Relaxed structures: K6ZnSe4

Biaxial strain was applied to K6ZnSe4 in the (0001) plane. Positive strain is tensile. Indices refer to the conventional cell of the ordered crystal (P63mc). The atoms and the rest of the lattice relaxed, so that the only stress is the imposed one.

K6ZnSe4 (P63mc), -1.5% biaxial strain in the (0001) plane, relaxed in r2SCAN (VASP):
{"group": "P6_3mc", "cell": {"a": 10.038, "c": 8.026}, "sites": [["K", "6c", 0.054, 0.527, 0.3668], ["K", "6c", 0.1464, 0.2928, 0.041], ["Se", "2b", "1/3", "2/3", 0.0707], ["Se", "6c", 0.1961, 0.3922, 0.6539], ["Zn", "2b", "1/3", "2/3", 0.754]]}

K6ZnSe4 (P63mc), -1.5% biaxial strain in the (0001) plane, relaxed in PBE (VASP):
{"group": "P6_3mc", "cell": {"a": 10.129, "c": 8.126}, "sites": [["K", "6c", 0.0561, 0.528, 0.3668], ["K", "6c", 0.1464, 0.2929, 0.0401], ["Se", "2b", "1/3", "2/3", 0.071], ["Se", "6c", 0.1956, 0.3912, 0.6547], ["Zn", "2b", "1/3", "2/3", 0.7539]]}

K6ZnSe4 (P63mc), -0.75% biaxial strain in the (0001) plane, relaxed in r2SCAN (VASP):
{"group": "P6_3mc", "cell": {"a": 10.115, "c": 7.963}, "sites": [["K", "6c", 0.0531, 0.5265, 0.3663], ["K", "6c", 0.147, 0.294, 0.0436], ["Se", "2b", "1/3", "2/3", 0.0711], ["Se", "6c", 0.1965, 0.393, 0.6522], ["Zn", "2b", "1/3", "2/3", 0.7522]]}

K6ZnSe4 (P63mc), -0.75% biaxial strain in the (0001) plane, relaxed in PBE (VASP):
{"group": "P6_3mc", "cell": {"a": 10.206, "c": 8.071}, "sites": [["K", "6c", 0.0554, 0.5277, 0.3665], ["K", "6c", 0.147, 0.294, 0.0421], ["Se", "2b", "1/3", "2/3", 0.0714], ["Se", "6c", 0.196, 0.3921, 0.6533], ["Zn", "2b", "1/3", "2/3", 0.7528]]}

K6ZnSe4 (P63mc), +0.75% biaxial strain in the (0001) plane, relaxed in r2SCAN (VASP):
{"group": "P6_3mc", "cell": {"a": 10.268, "c": 7.841}, "sites": [["K", "6c", 0.0512, 0.5256, 0.3653], ["K", "6c", 0.1483, 0.2965, 0.0487], ["Se", "2b", "1/3", "2/3", 0.0717], ["Se", "6c", 0.1973, 0.3946, 0.649], ["Zn", "2b", "1/3", "2/3", 0.7489]]}

K6ZnSe4 (P63mc), +0.75% biaxial strain in the (0001) plane, relaxed in PBE (VASP):
{"group": "P6_3mc", "cell": {"a": 10.36, "c": 7.963}, "sites": [["K", "6c", 0.0544, 0.5272, 0.366], ["K", "6c", 0.1482, 0.2963, 0.0458], ["Se", "2b", "1/3", "2/3", 0.0722], ["Se", "6c", 0.1969, 0.3937, 0.6505], ["Zn", "2b", "1/3", "2/3", 0.7505]]}

K6ZnSe4 (P63mc), +1.5% biaxial strain in the (0001) plane, relaxed in r2SCAN (VASP):
{"group": "P6_3mc", "cell": {"a": 10.344, "c": 7.78}, "sites": [["K", "6c", 0.0505, 0.5252, 0.3649], ["K", "6c", 0.1489, 0.2978, 0.0513], ["Se", "2b", "1/3", "2/3", 0.0721], ["Se", "6c", 0.1977, 0.3954, 0.6472], ["Zn", "2b", "1/3", "2/3", 0.7474]]}

K6ZnSe4 (P63mc), +1.5% biaxial strain in the (0001) plane, relaxed in PBE (VASP):
{"group": "P6_3mc", "cell": {"a": 10.437, "c": 7.91}, "sites": [["K", "6c", 0.054, 0.527, 0.3657], ["K", "6c", 0.1487, 0.2974, 0.0476], ["Se", "2b", "1/3", "2/3", 0.0728], ["Se", "6c", 0.1973, 0.3946, 0.6491], ["Zn", "2b", "1/3", "2/3", 0.7498]]}

K6ZnSe4 (P63mc), +1.5% biaxial strain in the (0001) plane, other dimensions held, relaxed in r2SCAN (VASP):
{"group": "P6_3mc", "cell": {"a": 10.344, "c": 7.901}, "sites": [["K", "6c", 0.0518, 0.5259, 0.3658], ["K", "6c", 0.1489, 0.2979, 0.0481], ["Se", "2b", "1/3", "2/3", 0.0706], ["Se", "6c", 0.1978, 0.3956, 0.6495], ["Zn", "2b", "1/3", "2/3", 0.7488]]}

K6ZnSe4 (P63mc), +1.5% biaxial strain in the (0001) plane, other dimensions held, relaxed in PBE (VASP):
{"group": "P6_3mc", "cell": {"a": 10.437, "c": 8.016}, "sites": [["K", "6c", 0.0551, 0.5276, 0.3665], ["K", "6c", 0.1488, 0.2977, 0.0451], ["Se", "2b", "1/3", "2/3", 0.0715], ["Se", "6c", 0.1974, 0.3948, 0.6509], ["Zn", "2b", "1/3", "2/3", 0.7509]]}
